Relaxed structures: Ga7P6As

One point defect at a time was put into Ga7P6As: P vacancy (site 2 of 2); Ga vacancy (site 1 of 3); Ga vacancy (site 2 of 3). The perfect cell has 28 atoms. Its lattice was held, and the atoms relaxed.

A neutral P vacancy (site 2 of 2) in Ga7P6As (R3), 28-atom cell, relaxed in r2SCAN:
27
Lattice="0 5.9199 6.3288 5.1268 2.96 -6.3288 -5.1268 2.96 -6.3288" pbc="T T T"
As 0.047 6.051 -8.35
Ga 3.307 4.612 -6.005
Ga -2.957 3.625 -5.909
Ga 0.025 5.936 -5.864
Ga -0.725 9.678 -5.868
P 2.94 2.522 -5.085
P -0.712 3.804 -5.088
P -1.479 7.554 -5.053
P 1.468 10.26 -5.135
P 2.202 6.383 -5.007
Ga -4.327 5.313 -2.983
Ga 1.482 10.155 -2.778
Ga 2.886 2.564 -2.718
Ga -0.693 3.862 -2.705
Ga -1.416 7.621 -2.693
Ga 2.198 6.283 -2.595
P -1.443 1.732 -1.954
P -2.187 5.529 -1.939
P 4.395 6.785 -1.894
P 0.769 8.055 -1.928
P -2.904 9.315 -1.944
P 1.448 4.158 -1.762
Ga -2.221 5.55 0.433
Ga 0.736 8.008 0.432
Ga 1.47 3.636 0.73
As 0.072 5.77 1.238
Ga 0.007 5.924 3.668

A neutral P vacancy (site 2 of 2) in Ga7P6As (R3), 28-atom cell, relaxed in PBEsol:
27
Lattice="0 5.9074 6.3128 5.1159 2.9537 -6.3128 -5.1159 2.9537 -6.3128" pbc="T T T"
As 0.047 6.045 -8.331
Ga 3.335 4.614 -5.976
Ga -2.967 3.634 -5.884
Ga -0.723 9.653 -5.851
Ga 0.029 5.922 -5.847
P 2.937 2.518 -5.072
P -0.716 3.796 -5.076
P 1.466 10.249 -5.122
P 2.199 6.377 -4.987
P -1.486 7.534 -5.04
Ga -4.324 5.297 -3.008
Ga 1.48 10.134 -2.767
Ga 2.877 2.557 -2.71
Ga -0.691 3.858 -2.699
Ga -1.416 7.603 -2.682
Ga 2.193 6.268 -2.582
P -1.436 1.731 -1.95
P -2.195 5.514 -1.94
P 4.39 6.764 -1.892
P 0.767 8.039 -1.924
P -2.902 9.296 -1.933
P 1.444 4.149 -1.745
Ga -2.218 5.543 0.432
Ga 0.737 7.994 0.43
Ga 1.461 3.603 0.722
As 0.084 5.745 1.225
Ga 0.005 5.91 3.656

A neutral Ga vacancy (site 1 of 3) in Ga7P6As (R3), 28-atom cell, spin-polarized, relaxed in r2SCAN:
27
Lattice="0 5.9199 6.3288 5.1268 2.96 -6.3288 -5.1268 2.96 -6.3288" pbc="T T T"
As -0.005 5.919 -8.246
Ga -2.945 3.395 -5.865
Ga -0.745 9.742 -5.868
Ga 0.033 5.921 -5.808
P 2.935 2.56 -5.105
P -0.744 3.813 -5.065
P -4.437 5.054 -5.116
P 2.231 6.305 -5.09
P -1.46 7.615 -5.07
P 1.464 10.141 -5.099
Ga 2.876 2.535 -2.756
Ga -4.395 5.122 -2.769
Ga -0.744 3.791 -2.684
Ga 2.217 6.328 -2.735
Ga -1.463 7.62 -2.709
Ga 1.521 10.117 -2.725
P -1.463 1.699 -1.875
P 1.456 4.232 -1.931
P -2.2 5.507 -1.943
P 4.393 6.766 -1.905
P 0.742 8.029 -1.95
P -2.925 9.298 -1.907
Ga 1.488 4.158 0.433
Ga -2.252 5.455 0.424
Ga 0.762 8.113 0.415
As 0.008 5.932 1.25
Ga -0.01 5.934 3.71

A neutral Ga vacancy (site 1 of 3) in Ga7P6As (R3), 28-atom cell, spin-polarized, relaxed in PBEsol (doubtful):
27
Lattice="0 5.9074 6.3128 5.1159 2.9537 -6.3128 -5.1159 2.9537 -6.3128" pbc="T T T"
As -0.007 5.905 -8.224
Ga -2.957 3.418 -5.838
Ga 0.072 5.921 -5.769
Ga -0.78 9.76 -5.832
P 2.988 2.722 -5.152
P -0.738 3.802 -5.053
P 2.324 6.179 -5.131
P -1.459 7.602 -5.056
P 1.458 10.122 -5.087
Ga 2.866 2.53 -2.799
Ga -4.385 5.113 -2.8
Ga 2.211 6.309 -2.766
Ga -0.754 3.743 -2.662
Ga -1.461 7.603 -2.693
Ga 1.557 10.102 -2.704
P 1.451 4.218 -1.927
P -2.201 5.486 -1.939
P 4.381 6.75 -1.901
P 0.75 8.008 -1.947
P -2.925 9.287 -1.908
P -1.464 1.696 -1.726
Ga 1.477 4.103 0.449
Ga -2.271 5.406 0.437
Ga 0.813 8.102 0.43
P 0.55 2.055 1.16
As 0.004 5.917 1.243
Ga -0.04 5.947 3.717

A neutral Ga vacancy (site 2 of 3) in Ga7P6As (R3), 28-atom cell, relaxed in r2SCAN:
27
Lattice="0 5.9199 6.3288 5.1268 2.96 -6.3288 -5.1268 2.96 -6.3288" pbc="T T T"
As -0.004 5.906 -8.253
Ga 3.632 4.592 -5.851
Ga -0.766 9.752 -5.868
Ga -2.873 3.391 -5.837
Ga -0.01 5.851 -5.796
P 2.818 2.493 -5.129
P -0.668 3.703 -5.079
P -4.399 5.092 -5.099
P 2.21 6.344 -5.083
P -1.455 7.606 -5.08
P 1.452 10.149 -5.085
Ga 2.861 2.504 -2.778
Ga -0.748 3.798 -2.733
Ga -4.386 5.126 -2.738
Ga 2.176 6.352 -2.698
Ga -1.422 7.621 -2.685
Ga 1.487 10.044 -2.691
P -1.466 1.69 -1.898
P 1.457 4.216 -1.941
P -2.2 5.507 -1.937
P 4.388 6.782 -1.934
P -2.925 9.287 -1.894
P 0.738 7.984 -1.831
Ga 1.473 4.257 0.428
Ga -2.2 5.515 0.434
As 0.07 6.155 1.156
Ga 0.013 5.951 3.623

A neutral Ga vacancy (site 2 of 3) in Ga7P6As (R3), 28-atom cell, relaxed in PBEsol:
27
Lattice="0 5.9074 6.3128 5.1159 2.9537 -6.3128 -5.1159 2.9537 -6.3128" pbc="T T T"
As -0.008 5.889 -8.233
Ga -0.775 9.739 -5.853
Ga -2.852 3.386 -5.808
Ga 3.617 4.563 -5.825
Ga -0.01 5.826 -5.775
P 2.733 2.465 -5.142
P -0.615 3.639 -5.093
P -4.391 5.081 -5.089
P 2.211 6.337 -5.068
P -1.454 7.587 -5.065
P 1.445 10.124 -5.066
Ga 2.851 2.493 -2.782
Ga -0.745 3.786 -2.741
Ga -4.377 5.116 -2.73
Ga 2.163 6.341 -2.684
Ga -1.41 7.605 -2.674
Ga 1.481 10.005 -2.671
P -1.464 1.684 -1.893
P 1.453 4.204 -1.934
P -2.19 5.491 -1.937
P 4.379 6.775 -1.937
P -2.92 9.262 -1.886
P 0.732 7.955 -1.749
Ga 1.449 4.267 0.44
Ga -2.172 5.511 0.436
As 0.11 6.26 1.104
Ga 0.016 5.943 3.588
